Relaxed structures: Cu2C3S3

In Cu2C3S3, every Cu atom was replaced by Ag or Au. Each began in the structure of Cu2C3S3, and the atoms and the lattice relaxed within its symmetry.

Ag2C3S3 (P-1), relaxed in r2SCAN (GPAW):
{"group": "P-1", "cell": {"a": 4.262, "b": 8.497, "c": 8.633, "alpha": 63.99, "beta": 83.51, "gamma": 83.38}, "sites": [["Ag", "1a", 0, 0, 0], ["Ag", "1f", 0.5, 0, 0.5], ["Ag", "2i", 0.2893, 0.6567, 0.4444], ["C", "2i", 0.2969, 0.5862, 0.0833], ["C", "2i", 0.384, 0.6762, 0.9062], ["C", "2i", 0.4142, 0.4113, 0.176], ["S", "2i", 0.03, 0.6871, 0.1906], ["S", "2i", 0.2357, 0.8947, 0.79], ["S", "2i", 0.3022, 0.3057, 0.3993]]}

Au2C3S3 (P-1), relaxed in r2SCAN (GPAW) (doubtful: the result may have an error that comes from the set-up or the analysis):
{"group": "P-1", "cell": {"a": 4.417, "b": 8.38, "c": 8.999, "alpha": 117.28, "beta": 103.54, "gamma": 91.43}, "sites": [["Au", "1a", 0, 0, 0], ["Au", "1e", 0.5, 0.5, 0], ["Au", "2i", 0.4067, 0.4063, 0.3119], ["C", "2i", 0.3168, 0.0767, 0.4085], ["C", "2i", 0.4076, 0.9074, 0.3142], ["C", "2i", 0.4078, 0.1679, 0.5915], ["S", "2i", 0.0694, 0.1805, 0.3031], ["S", "2i", 0.2649, 0.3765, 0.6968], ["S", "2i", 0.294, 0.7934, 0.0853]]}

Ag2C3S3 (P-1), held on the lattice of Cu2C3S3, relaxed in PBEsol (VASP):
{"group": "P-1", "cell": {"a": 3.807, "b": 8.241, "c": 8.285, "alpha": 63.12, "beta": 83.48, "gamma": 83.21}, "sites": [["Ag", "1a", 0, 0, 0], ["Ag", "1f", 0.5, 0, 0.5], ["Ag", "2i", 0.3209, 0.673, 0.4103], ["C", "2i", 0.2533, 0.5835, 0.0814], ["C", "2i", 0.3499, 0.6784, 0.8969], ["C", "2i", 0.4035, 0.4077, 0.1831], ["S", "2i", 0.0503, 0.318, 0.8091], ["S", "2i", 0.1534, 0.895, 0.7758], ["S", "2i", 0.2626, 0.3026, 0.4107]]}

Ag2C3S3 (P-1), held on the lattice of Cu2C3S3, relaxed in r2SCAN (GPAW):
{"group": "P-1", "cell": {"a": 3.885, "b": 8.256, "c": 8.326, "alpha": 63.4, "beta": 83.75, "gamma": 83.35}, "sites": [["Ag", "1a", 0, 0, 0], ["Ag", "1f", 0.5, 0, 0.5], ["Ag", "2i", 0.3241, 0.6754, 0.409], ["C", "2i", 0.2561, 0.5828, 0.0799], ["C", "2i", 0.3557, 0.6773, 0.8981], ["C", "2i", 0.4013, 0.4078, 0.1809], ["S", "2i", 0.0444, 0.3188, 0.8115], ["S", "2i", 0.1688, 0.8952, 0.7771], ["S", "2i", 0.2621, 0.3032, 0.4074]]}
